Relaxed structures: Cd2Zn2SSe3

One point defect at a time was put into Cd2Zn2SSe3: Zn vacancy (next to 4 Se); H interstitial. The perfect cell has 32 atoms. Its lattice was held, and the atoms relaxed.

Cd2Zn2SSe3 (P3m1), relaxed in r2SCAN+D3(BJ)-ATM:
{"group": "P3m1", "cell": {"a": 4.093, "c": 13.545}, "sites": [["Cd", "1a", 0, 0, 0.7402], ["Cd", "1b", "1/3", "2/3", 0.0142], ["S", "1a", 0, 0, 0.0796], ["Se", "1a", 0, 0, 0.546], ["Se", "1b", "1/3", "2/3", 0.3082], ["Se", "1b", "1/3", "2/3", 0.8201], ["Zn", "1a", 0, 0, 0.251], ["Zn", "1b", "1/3", "2/3", 0.4889]]}

A neutral Zn vacancy (next to 4 Se) in Cd2Zn2SSe3 (P3m1), 32-atom cell, relaxed in r2SCAN:
{"group": "P3m1", "cell": {"a": 8.223, "c": 13.59}, "sites": [["Cd", "1a", 0, 0, 0.2623], ["Cd", "1b", "1/3", "2/3", 0.9855], ["Cd", "3d", 0.3331, 0.1665, 0.984], ["Cd", "3d", 0.501, 0.0019, 0.2644], ["S", "1a", 0, 0, 0.9193], ["S", "3d", 0.0006, 0.5003, 0.9205], ["Se", "1a", 0, 0, 0.4558], ["Se", "1b", "1/3", "2/3", 0.1816], ["Se", "1b", "1/3", "2/3", 0.6812], ["Se", "3d", 0.3334, 0.1667, 0.1799], ["Se", "3d", 0.3345, 0.1673, 0.6923], ["Se", "3d", 0.5017, 0.0035, 0.4549], ["Zn", "1a", 0, 0, 0.7462], ["Zn", "3d", 0.0133, 0.5066, 0.7475], ["Zn", "3d", 0.3392, 0.1696, 0.5112]]}

A neutral Zn vacancy (next to 4 Se) in Cd2Zn2SSe3 (P3m1), 32-atom cell, relaxed in PBEsol:
{"group": "P3m1", "cell": {"a": 8.163, "c": 13.485}, "sites": [["Cd", "1a", 0, 0, 0.986], ["Cd", "1c", "2/3", "1/3", 0.2624], ["Cd", "3d", 0.1676, 0.3351, 0.2655], ["Cd", "3d", 0.5001, 0.0002, 0.9842], ["S", "1c", "2/3", "1/3", 0.9197], ["S", "3d", 0.1662, 0.3324, 0.9208], ["Se", "1a", 0, 0, 0.1818], ["Se", "1a", 0, 0, 0.6772], ["Se", "1c", "2/3", "1/3", 0.4558], ["Se", "3d", 0.0005, 0.5003, 0.1801], ["Se", "3d", 0.0017, 0.5008, 0.6921], ["Se", "3d", 0.1655, 0.331, 0.4559], ["Zn", "1c", "2/3", "1/3", 0.7459], ["Zn", "3d", 0.0073, 0.5036, 0.51], ["Zn", "3d", 0.1593, 0.3185, 0.7473]]}

A neutral Zn vacancy (next to 4 Se) in Cd2Zn2SSe3 (P3m1), 32-atom cell, relaxed in r2SCAN+D3(BJ)-ATM:
{"group": "P3m1", "cell": {"a": 8.185, "c": 13.545}, "sites": [["Cd", "1a", 0, 0, 0.9856], ["Cd", "1c", "2/3", "1/3", 0.2625], ["Cd", "3d", 0.1674, 0.3348, 0.2654], ["Cd", "3d", 0.5001, 0.0002, 0.9842], ["S", "1c", "2/3", "1/3", 0.9192], ["S", "3d", 0.1663, 0.3326, 0.9201], ["Se", "1a", 0, 0, 0.1814], ["Se", "1a", 0, 0, 0.6797], ["Se", "1c", "2/3", "1/3", 0.4558], ["Se", "3d", 0.0005, 0.5003, 0.1799], ["Se", "3d", 0.0014, 0.5007, 0.6922], ["Se", "3d", 0.1667, 0.3335, 0.4557], ["Zn", "1c", "2/3", "1/3", 0.746], ["Zn", "3d", 0.0063, 0.5032, 0.5108], ["Zn", "3d", 0.1599, 0.3198, 0.7471]]}

A neutral H interstitial in Cd2Zn2SSe3 (P3m1), 32-atom cell, relaxed in r2SCAN:
33
Lattice="8.2228 0 0 -4.1114 7.1212 0 0 0 13.5903" pbc="T T T"
Se 2.416 1.346 2.298
Se 5.768 1.175 2.412
Se 0.039 4.52 2.475
Se 4.27 5.009 2.506
H 0.826 1.268 2.664
Cd 6.12 3.481 3.579
Cd 2.29 3.695 3.551
Cd 7.827 0.191 3.69
Cd -0.155 6.806 3.656
Se 2.038 3.492 6.171
Se 6.127 3.481 6.208
Se -0.048 7.037 6.243
Se 4.061 7.045 6.274
Zn 2.01 1.132 6.975
Zn 6.132 1.125 7.005
Zn -0.031 4.651 6.966
Zn 4.075 4.66 6.995
Se 2.03 1.144 9.436
Se -0.028 4.664 9.417
Se 4.094 4.704 9.444
Se 6.129 1.137 9.451
Zn 2.044 3.527 10.201
Zn 6.134 3.51 10.222
Zn -0.03 7.036 10.162
Zn 4.081 7.079 10.21
S 6.129 3.522 12.549
S 2.056 3.564 12.526
S 0.005 7.021 12.482
S 4.095 7.092 12.546
Cd 2.085 1.155 13.239
Cd 6.131 1.139 13.383
Cd -0.031 4.681 13.423
Cd 4.097 4.72 13.476

A neutral H interstitial in Cd2Zn2SSe3 (P3m1), 32-atom cell, relaxed in PBEsol:
33
Lattice="8.1629 0 0 -4.0815 7.0693 0 0 0 13.4846" pbc="T T T"
Se 2.4 1.325 2.307
Se 5.655 1.176 2.383
Se 0.051 4.454 2.45
Se 4.265 4.993 2.487
H 0.788 1.284 2.627
Cd 2.305 3.675 3.516
Cd 7.725 0.211 3.635
Cd 6.082 3.447 3.558
Cd -0.172 6.707 3.643
Se 2.027 3.471 6.114
Se 6.085 3.457 6.162
Se -0.048 6.984 6.201
Se 4.031 6.997 6.196
Zn 1.991 1.128 6.907
Zn 6.093 1.115 6.943
Zn -0.026 4.615 6.91
Zn 4.045 4.633 6.932
Se -0.022 4.627 9.349
Se 2.016 1.137 9.358
Se 6.086 1.128 9.379
Se 4.068 4.675 9.37
Zn 2.036 3.499 10.127
Zn 6.091 3.484 10.142
Zn -0.031 6.985 10.082
Zn 4.055 7.032 10.136
S 2.048 3.534 12.443
S 0.009 6.972 12.392
S 6.087 3.495 12.458
S 4.076 7.042 12.46
Cd 2.08 1.146 13.162
Cd 6.097 1.129 13.277
Cd -0.028 4.648 13.313
Cd 4.071 4.687 13.374

A neutral H interstitial in Cd2Zn2SSe3 (P3m1), 32-atom cell, relaxed in r2SCAN+D3(BJ)-ATM:
33
Lattice="8.1851 0 0 -4.0925 7.0885 0 0 0 13.5454" pbc="T T T"
Se 2.401 1.346 2.296
Se 5.711 1.165 2.4
Se 0.054 4.485 2.462
Se 4.28 5.012 2.502
H 0.803 1.299 2.656
Cd 2.31 3.693 3.54
Cd 6.104 3.454 3.569
Cd -0.183 6.754 3.648
Cd 7.781 0.219 3.677
Se 2.028 3.473 6.147
Se 6.101 3.462 6.187
Se -0.049 7.003 6.222
Se 4.043 7.008 6.246
Zn -0.029 4.628 6.942
Zn 1.999 1.124 6.95
Zn 6.106 1.116 6.98
Zn 4.056 4.634 6.969
Se 2.019 1.138 9.404
Se 6.1 1.129 9.419
Se -0.027 4.638 9.386
Se 4.076 4.681 9.41
Zn -0.032 7.001 10.126
Zn 2.036 3.509 10.168
Zn 6.105 3.491 10.186
Zn 4.061 7.045 10.175
S 0.005 6.987 12.438
S 2.05 3.547 12.486
S 6.099 3.502 12.506
S 4.077 7.055 12.503
Cd 2.075 1.148 13.205
Cd 6.107 1.129 13.342
Cd -0.033 4.658 13.379
Cd 4.079 4.695 13.443
